Hexagonal Pd2Cd from first principles

The starting structure is that of Cu2Cd (P6_3/mmc), with Cu replaced by Pd.

How was it computed?
The geometry is from PBE (Quantum ESPRESSO, 45 Ry cutoff) under symmetry constraints. Values from the machine-learned potential PET-MAD-S 1.6 follow a separate relaxation.

Computing times, on virtual CPUs of a shared server
Method | k-points | One run
PBE (Quantum ESPRESSO) | 7×7×2 | 4 min on 16 CPUs
PET-MAD-S 1.6 | n/a | under 1 s on 1 CPU
One run is the wall time to compute the 24-atom cell from scratch, at fixed geometry with those k-points, plus any analysis of its bands, orbitals and charges, which differs between methods.

A machine-learned potential finds that this structure, once disturbed, distorts and gains at least 81 meV per atom. The density of states is a broadened average over interpolated bands, and can be 20% or more from the value at the Fermi level itself.

Where are the atoms?
Hexagonal, P63/mmc (No. 194), with a = 5.285 Å, c = 17.561 Å
Pd 6h (0.1638, 0.3276, 1/4), 4f (1/3, 2/3, 0.1253), 6g (0, 1/2, 0)
Cd 4f (2/3, 1/3, 0.1560), 4e (0, 0, 0.0935)

What is known of its stability?
At 0 K, PET-MAD-S 1.6 finds it unstable against strain.

What does the calculation predict?
Property | Method and value
Formation energy (eV/atom) | PBE gives −0.155, PET-MAD-S 1.6 gives −0.230
Volume per atom (Å³) | PBE gives 17.70, PET-MAD-S 1.6 gives 17.15
Density of states within 0.4 eV of E_F (states/eV per atom) | PBE gives 0.65

It has no band gap in PBE, and the states at the Fermi level are mainly Pd d.